Relaxed structures: Ge3Si

In Ge3Si, every Si atom was replaced by C or Sn. Each began in the structure of Ge3Si, and the atoms and the lattice relaxed within its symmetry.

Ge3Si (P-4m2), relaxed in PBEsol (VASP):
{"group": "P-4m2", "cell": {"a": 3.962, "c": 5.602}, "sites": [["Ge", "1c", 0.5, 0.5, 0.5], ["Ge", "2g", 0, 0.5, 0.2442], ["Si", "1a", 0, 0, 0]]}

Ge3Si (P-4m2), relaxed in revPBE (SIESTA):
{"group": "P-4m2", "cell": {"a": 4.079, "c": 5.767}, "sites": [["Ge", "1c", 0.5, 0.5, 0.5], ["Ge", "2g", 0, 0.5, 0.2423], ["Si", "1a", 0, 0, 0]]}

Ge3C (P-4m2), relaxed in PBEsol (VASP):
{"group": "P-4m2", "cell": {"a": 3.59, "c": 5.221}, "sites": [["C", "1a", 0, 0, 0], ["Ge", "1c", 0.5, 0.5, 0.5], ["Ge", "2g", 0, 0.5, 0.2053]]}

Ge3C (P-4m2), relaxed in revPBE (SIESTA):
{"group": "P-4m2", "cell": {"a": 3.694, "c": 5.37}, "sites": [["C", "1a", 0, 0, 0], ["Ge", "1c", 0.5, 0.5, 0.5], ["Ge", "2g", 0, 0.5, 0.2058]]}

Ge3Sn (P-4m2), relaxed in PBEsol (VASP):
{"group": "P-4m2", "cell": {"a": 4.165, "c": 5.917}, "sites": [["Ge", "1c", 0.5, 0.5, 0.5], ["Ge", "2g", 0, 0.5, 0.2678], ["Sn", "1a", 0, 0, 0]]}

Ge3Sn (P-4m2), relaxed in revPBE (SIESTA):
{"group": "P-4m2", "cell": {"a": 4.305, "c": 6.113}, "sites": [["Ge", "1c", 0.5, 0.5, 0.5], ["Ge", "2g", 0, 0.5, 0.266], ["Sn", "1a", 0, 0, 0]]}
